Computed properties of SnSiSe2F2 (Pmn21)

SnSiSe2F2 was modelled from PbSiS2F2 (Pmn21; itself made from SbOF by substitution) by replacing Pb by Sn, then replacing S by Se.

The geometry is from rev-vdW-DF2 (VASP, 520 eV cutoff) under symmetry constraints. Single-point runs followed with the hybrid HSE06@PBE (GPAW) and GLLB-SC (GPAW).

Computing times, on virtual CPUs of a shared server
Method | k-points | One run
rev-vdW-DF2 (VASP) | 5×3×4 | not given
GLLB-SC (GPAW) | 5×3×4 | 1.9 min on 2 CPUs
HSE06@PBE (GPAW) | 3×2×3 | 2.3 min on 4 CPUs
One run is the wall time to compute the 12-atom cell from scratch, at fixed geometry with those k-points, plus any analysis of its bands, orbitals and charges, which differs between methods.

A machine-learned potential finds that this structure, once disturbed, distorts and gains at least 207 meV per atom.

The crystal is orthorhombic (Pmn21). Its primitive cell in fractional coordinates:
a, b, c = 4.93, 9.405, 5.837 Å; α, β, γ = 90°, 90°, 90°
F 0.5 0.1517 0.8316
F 0.5 0.4432 0.8164
F 0 0.8483 0.3316
F 0 0.5568 0.3164
Si 0.5 0.2975 0.6694
Si 0 0.7025 0.1694
Se 0 0.248 0.7103
Se 0 0.6837 0.7843
Se 0.5 0.752 0.2103
Se 0.5 0.3163 0.2843
Sn 0 0.1614 0.1881
Sn 0.5 0.8386 0.6881

Si has 2 F at 1.62 to 1.67 and 3 Se at 2.25 to 2.52 Å; Sn has 4 Se at 2.91 to 3.16 Å.

Band gap (eV): rev-vdW-DF2 gives 1.17, HSE06@PBE gives 1.79, GLLB-SC gives 2.31
Formation energy (eV/atom): rev-vdW-DF2 gives −1.316
Volume per atom (Å³): rev-vdW-DF2 gives 22.56
Harmonic-mean electron mass (m_e): GLLB-SC gives 2.763
Harmonic-mean hole mass (m_e): GLLB-SC gives 1.21

In rev-vdW-DF2 the gap is indirect; the valence edge is mainly Se p; the conduction edge is mainly Sn p and Se p. Local-orbital LDA in the program CP2K has no result, as its relaxation didn't settle in 14 steps.